Relaxed structures: Mg2Zn3S2Te3

One point defect at a time was put into Mg2Zn3S2Te3: Zn vacancy (site 2 of 3); Te vacancy (site 2 of 3). The perfect cell has 30 atoms. Its lattice was held, and the atoms relaxed.

Mg2Zn3S2Te3 (Cm), relaxed in r2SCAN (VASP):
{"group": "Cm", "cell": {"a": 7.278, "b": 4.202, "c": 17.465, "beta": 97.98}, "sites": [["Mg", "2a", 0.1973, 0.5, 0.0923], ["Mg", "2a", 0.4002, 0.5, 0.7005], ["S", "2a", 0.1485, 0, 0.445], ["S", "2a", 0.3512, 0, 0.0541], ["Te", "2a", 0.0443, 0.5, 0.6328], ["Te", "2a", 0.2513, 0.5, 0.2539], ["Te", "2a", 0.454, 0.5, 0.8621], ["Zn", "2a", 0.1034, 0, 0.3102], ["Zn", "2a", 0.3064, 0, 0.9193], ["Zn", "2a", 0.4934, 0, 0.4797]]}

Mg2Zn3S2Te3 (Cm), relaxed in PBEsol (VASP):
{"group": "Cm", "cell": {"a": 7.233, "b": 4.176, "c": 17.409, "beta": 97.96}, "sites": [["Mg", "2a", 0.1972, 0.5, 0.0924], ["Mg", "2a", 0.4001, 0.5, 0.701], ["S", "2a", 0.1484, 0, 0.445], ["S", "2a", 0.351, 0, 0.054], ["Te", "2a", 0.0436, 0.5, 0.6316], ["Te", "2a", 0.2517, 0.5, 0.2542], ["Te", "2a", 0.4543, 0.5, 0.8626], ["Zn", "2a", 0.1038, 0, 0.3105], ["Zn", "2a", 0.3066, 0, 0.9195], ["Zn", "2a", 0.4932, 0, 0.4792]]}

A neutral Zn vacancy (site 2 of 3) in Mg2Zn3S2Te3 (Cm), 30-atom cell, spin-polarized, relaxed in r2SCAN (VASP):
29
Lattice="0 -7.2777 0 -6.3027 3.6388 0 2.1009 -1.2129 -17.2955" pbc="T T T"
S -4.2 -2.425 -16.351
S 0 -2.428 -16.351
S -2.105 1.215 -16.376
Mg -2.101 -3.646 -15.708
Mg -4.196 0.003 -15.708
Mg -0.008 0.005 -15.711
Te -2.106 -3.679 -12.898
Te -4.169 0.025 -12.898
Te -0.047 0.027 -12.9
Zn 0.022 -4.828 -11.789
Zn -2.11 -1.244 -11.789
Zn -4.24 2.448 -11.796
S 0.254 -4.714 -9.569
S -2.093 -1.502 -9.569
S -4.445 2.567 -9.574
Zn -4.191 -2.431 -9.075
Zn 0.01 -2.433 -9.075
Te -2.102 1.213 -6.705
Te -4.196 -2.429 -6.319
Te 0.006 -2.429 -6.319
Mg -2.094 -3.79 -5.183
Mg -4.067 0.07 -5.183
Mg -0.128 0.074 -5.192
Te -2.1 -3.641 -2.383
Te -4.2 0 -2.383
Te -0.009 0.005 -2.391
Zn -0.003 -4.855 -1.394
Zn -2.099 -1.208 -1.394
Zn -4.207 2.429 -1.412

A neutral Zn vacancy (site 2 of 3) in Mg2Zn3S2Te3 (Cm), 30-atom cell, spin-polarized, relaxed in PBEsol (VASP):
29
Lattice="0 -7.2328 0 -6.2638 3.6164 0 2.0879 -1.2055 -17.2409" pbc="T T T"
S -4.173 -2.409 -16.303
S 0 -2.415 -16.303
S -2.092 1.208 -16.329
Mg -0.007 0.004 -15.655
Mg -2.088 -3.625 -15.646
Mg -4.169 0.004 -15.646
Te -2.09 -3.656 -12.838
Te -4.143 0.022 -12.838
Te -0.039 0.023 -12.844
Zn 0.023 -4.806 -11.735
Zn -2.091 -1.234 -11.735
Zn -4.208 2.429 -11.738
S 0.222 -4.695 -9.514
S -2.087 -1.461 -9.514
S -4.403 2.542 -9.517
Zn -4.173 -2.409 -9.051
Zn 0 -2.414 -9.051
Te -2.09 1.207 -6.791
Te -4.175 -2.415 -6.319
Te 0.003 -2.41 -6.319
Mg -2.083 -3.799 -5.182
Mg -4.015 0.087 -5.182
Mg -0.161 0.093 -5.181
Te -2.081 -3.621 -2.383
Te -4.168 -0.004 -2.383
Te -0.006 0.003 -2.382
Zn 0.001 -4.824 -1.386
Zn -2.086 -1.205 -1.386
Zn -4.17 2.408 -1.408

A neutral Te vacancy (site 2 of 3) in Mg2Zn3S2Te3 (Cm), 30-atom cell, relaxed in r2SCAN (VASP):
29
Lattice="0 -7.2777 0 -6.3027 3.6388 0 2.1009 -1.2129 -17.2955" pbc="T T T"
S -4.195 -2.426 -16.386
S 0.003 -2.432 -16.386
S -2.1 1.213 -16.383
Mg -2.098 -3.639 -15.733
Mg -4.2 -0.002 -15.733
Mg 0.004 -0.002 -15.738
Te -2.107 -3.633 -12.87
Te -4.21 0.002 -12.87
Te -0.005 0.003 -12.874
Zn -0.006 -4.848 -11.888
Zn -2.107 -1.21 -11.888
Zn -4.211 2.431 -11.889
S -0.044 -4.87 -9.512
S -2.107 -1.166 -9.512
S -4.169 2.407 -9.513
Zn -2.1 1.212 -9.29
Zn -4.225 -2.43 -8.777
Zn -0.008 -2.404 -8.777
Te -4.207 -2.424 -6.173
Te -0.005 -2.422 -6.173
Mg -2.105 -4.17 -5.3
Mg -3.744 0.269 -5.3
Mg -0.466 0.269 -5.294
Te -2.087 -3.646 -2.462
Te -4.189 -0.008 -2.462
Te 0.015 -0.009 -2.462
Zn 0.001 -4.87 -1.464
Zn -2.084 -1.205 -1.464
Zn -4.17 2.407 -1.461

A neutral Te vacancy (site 2 of 3) in Mg2Zn3S2Te3 (Cm), 30-atom cell, relaxed in PBEsol (VASP):
29
Lattice="0 -7.2328 0 -6.2638 3.6164 0 2.0879 -1.2055 -17.2409" pbc="T T T"
S -4.171 -2.41 -16.346
S 0.001 -2.416 -16.346
S -2.089 1.206 -16.342
Mg -2.087 -3.616 -15.682
Mg -4.176 -0.001 -15.682
Mg 0.003 -0.002 -15.688
Te -2.088 -3.615 -12.818
Te -4.177 0 -12.818
Te -0.001 0 -12.823
Zn 0.003 -4.82 -11.832
Zn -2.088 -1.209 -11.832
Zn -4.181 2.414 -11.833
S -0.035 -4.84 -9.472
S -2.089 -1.166 -9.472
S -4.145 2.393 -9.473
Zn -2.09 1.207 -9.25
Zn -4.178 -2.409 -8.758
Zn -0.003 -2.41 -8.758
Te -4.176 -2.411 -6.159
Te 0 -2.411 -6.159
Mg -2.088 -4.161 -5.291
Mg -3.704 0.272 -5.291
Mg -0.471 0.272 -5.29
Te -2.088 -3.615 -2.463
Te -4.177 -0.001 -2.463
Te 0.004 -0.002 -2.463
Zn -0.015 -4.832 -1.464
Zn -2.087 -1.187 -1.464
Zn -4.158 2.401 -1.46
